Tetragonal CsLaMoO5 from first principles

This crystal was modelled from KLaMoO5 (P4/nmm) by replacing K by Cs.

How was it computed?
The geometry is from PBEsol (VASP, 520 eV cutoff) under symmetry constraints. Single-point runs followed with the hybrid HSE06@PBE (GPAW) and r2SCAN (VASP). Values from the machine-learned potential PET-MAD-S 1.6 follow a separate relaxation.

Computing times, on virtual CPUs of a shared server
Method | k-points | One run
PBEsol (VASP) | 4×4×3 | not given
r2SCAN (VASP) | 4×4×3 | not given
HSE06@PBE (GPAW) | 2×2×2 | 4.6 min on 4 CPUs
PET-MAD-S 1.6 | n/a | under 1 s on 1 CPU
One run is the wall time to compute the 16-atom cell from scratch, at fixed geometry with those k-points, plus any analysis of its bands, orbitals and charges, which differs between methods.

Where are the atoms?
Tetragonal, P4/nmm (No. 129, origin choice 1), with a = 5.853 Å, c = 8.680 Å
O 2c (1/2, 0, 0.076), 8j (0.283, 0.217, 0.342)
Cs 2a (0, 0, 0)
Mo 2c (1/2, 0, 0.280)
La 2b (0, 0, 1/2)

Cs has 4 O at 3.00 Å; La has 8 O at 2.50 Å; Mo has 5 O at 1.77 to 1.88 Å.

What does the calculation predict?
Property | Method and value
Band gap (eV) | PBEsol gives 3.06, HSE06@PBE gives 4.92, r2SCAN gives 3.45
Formation energy (eV/atom) | PBEsol gives −2.646
Volume per atom (Å³) | PBEsol gives 18.58, PET-MAD-S 1.6 gives 18.94
Mean static permittivity | PBEsol gives 11.3
Bulk modulus (GPa) | PET-MAD-S 1.6 gives 37
Mean electronic permittivity | PBEsol gives 3.60
Shear modulus (GPa) | PET-MAD-S 1.6 gives 11
Highest TO phonon at Γ (cm⁻¹) | PBEsol gives 869, PET-MAD-S 1.6 gives 850

In PBEsol the gap is indirect; the valence edge is mainly O p; the conduction edge is mainly Mo d.

What is known of its stability?
At 0 K, PBEsol finds no imaginary vibration at the zone centre.